Tetragonal Tb2CoAl10 from first principles

The starting structure is that of La2NiGa10 (I4/mmm), with La replaced by Tb, Ni replaced by Co, and Ga replaced by Al.

VASP relaxed the atoms and the lattice in PBE, with PBE PAW potentials (Al, Co, Tb_3), a 520 eV cutoff, Gaussian smearing of 0.1 eV and 6×6×6 k-points along the computed cell's own vectors. The spins are collinear and spin–orbit coupling is left out, so no moment has an orbital part. An atom's moment is the part within a sphere round it, so the atoms' moments needn't add up to the cell's.

Computing times, on virtual CPUs of a shared server
Method | k-points | Work | Runs | Total CPU time
PBE (VASP) | 6×6×6 | 1 cell of 13 atoms, relaxed | 8 | 4.5 h
A total includes any relaxation, mostly from another method's geometry, and further runs for band edges, spin states, other properties or references, whose cells and meshes can differ.

The 4f electrons of Tb are frozen in the core, as in Tb³⁺, so no computed moment includes theirs. By Hund's rules the free ion has 9 μB, from spin and orbit together, and a crystal's field can lower that. The PBE formation energy is against the pure elements, each relaxed by the same method, and has no fitted corrections. In a test on known compounds, such values lay typically 0.05 eV per atom from measured enthalpies, and over 0.18 in one case of ten. It doesn't show whether the crystal is stable against other compounds.

The crystal is tetragonal (I4/mmm). Its 13-atom cell in JSON:
{"lattice_angstrom": [[0.0, -4.1895, 0.0], [-4.1895, 0.0, 0.0], [2.0947, -2.0947, -13.9746]], "species": ["Al", "Al", "Al", "Al", "Al", "Al", "Al", "Al", "Al", "Al", "Co", "Tb", "Tb"], "fractional": [[0.75, 0.75, 0.5], [0.25, 0.25, 0.5], [0.5464, 0.9536, 0.9073], [0.0464, 0.4536, 0.9073], [0.4536, 0.0464, 0.0927], [0.9536, 0.5464, 0.0927], [0.8954, 0.1046, 0.2093], [0.1046, 0.8954, 0.7907], [0.807, 0.193, 0.3861], [0.193, 0.807, 0.6139], [0.5, 0.5, 0.0], [0.6404, 0.3596, 0.7193], [0.3596, 0.6404, 0.2807]]}

Spin moments in μB, without the 4f electrons of Tb, in the same order of atoms:
PBE: 0.00 0.00 0.00 0.00 0.00 0.00 0.00 0.00 0.00 0.00 0.00 0.00 0.00

Net spin moment of the 13-atom cell, without the 4f electrons of Tb: PBE gives 0.00 μB
Formation energy: PBE gives −0.309 eV/atom
Volume: PBE gives 18.87 Å³ per atom

In PBE the state given has no atom with a moment of 0.1 μB or more, and no gap or one of under 0.1 eV. Its spins started with sizes of 2.5 μB on Co. The crystal was first relaxed from a start with parallel spins, and two other patterns of signs were then tried at that geometry. Both ended with much the same moments as the first. An order that wasn't tried may lie lower. The relaxation kept the symmetry of the atoms and their starting spins. Any distortions of under 0.02 Å were then averaged out.